Relaxed structures: HgGa2S4

In HgGa2S4, one Hg atom in 5 was replaced by Cd or In. All runs used one cell of 35 atoms, in which the atoms and the lattice relaxed.

Cd substituting for Hg in HgGa2S4 (I-4), 1 in 5, relaxed in r2SCAN (VASP):
{"group": "I-4", "cell": {"a": 12.492, "c": 10.251}, "sites": [["Cd", "2a", 0, 0, 0], ["Ga", "2b", 0, 0, 0.5], ["Ga", "2c", 0, 0.5, 0.25], ["Ga", "8g", 0.0999, 0.7, 0.0002], ["Ga", "8g", 0.1, 0.2004, 0.7501], ["Hg", "8g", 0.0999, 0.6999, 0.4998], ["S", "8g", 0.0372, 0.3453, 0.8631], ["S", "8g", 0.0448, 0.8625, 0.6369], ["S", "8g", 0.0559, 0.8387, 0.1354], ["S", "8g", 0.0627, 0.355, 0.3628], ["S", "8g", 0.2374, 0.7448, 0.8631]]}

Cd substituting for Hg in HgGa2S4 (I-4), 1 in 5, relaxed in PBEsol (GPAW):
{"group": "I-4", "cell": {"a": 12.364, "c": 10.291}, "sites": [["Cd", "2a", 0, 0, 0], ["Ga", "2b", 0, 0, 0.5], ["Ga", "2c", 0, 0.5, 0.25], ["Ga", "8g", 0.0998, 0.2002, 0.7502], ["Ga", "8g", 0.1, 0.7002, 0.9999], ["Hg", "8g", 0.0998, 0.6998, 0.4997], ["S", "8g", 0.0374, 0.35, 0.861], ["S", "8g", 0.0497, 0.8623, 0.6389], ["S", "8g", 0.051, 0.8393, 0.1369], ["S", "8g", 0.0628, 0.3504, 0.3608], ["S", "8g", 0.2378, 0.7495, 0.8609]]}

In substituting for Hg in HgGa2S4 (I-4), 1 in 5, relaxed in r2SCAN (VASP):
{"group": "I-4", "cell": {"a": 12.646, "c": 10.156}, "sites": [["Ga", "2b", 0, 0, 0.5], ["Ga", "2d", 0, 0.5, 0.75], ["Ga", "8g", 0.0983, 0.2017, 0.2515], ["Ga", "8g", 0.1003, 0.6975, 0.0024], ["Hg", "8g", 0.0995, 0.7005, 0.5017], ["In", "2a", 0, 0, 0], ["S", "8g", 0.0379, 0.3447, 0.137], ["S", "8g", 0.0442, 0.8632, 0.3626], ["S", "8g", 0.0584, 0.8389, 0.8664], ["S", "8g", 0.0633, 0.3563, 0.638], ["S", "8g", 0.2374, 0.7428, 0.1381]]}

In substituting for Hg in HgGa2S4 (I-4), 1 in 5, relaxed in PBEsol (GPAW):
{"group": "I-4", "cell": {"a": 12.493, "c": 10.231}, "sites": [["Ga", "2b", 0, 0, 0.5], ["Ga", "2c", 0, 0.5, 0.25], ["Ga", "8g", 0.0985, 0.202, 0.7484], ["Ga", "8g", 0.1004, 0.6975, 0.9979], ["Hg", "8g", 0.0998, 0.7006, 0.4986], ["In", "2a", 0, 0, 0], ["S", "8g", 0.0385, 0.3498, 0.8611], ["S", "8g", 0.0491, 0.8627, 0.6391], ["S", "8g", 0.0536, 0.839, 0.1362], ["S", "8g", 0.0626, 0.3512, 0.3601], ["S", "8g", 0.2377, 0.748, 0.8601]]}
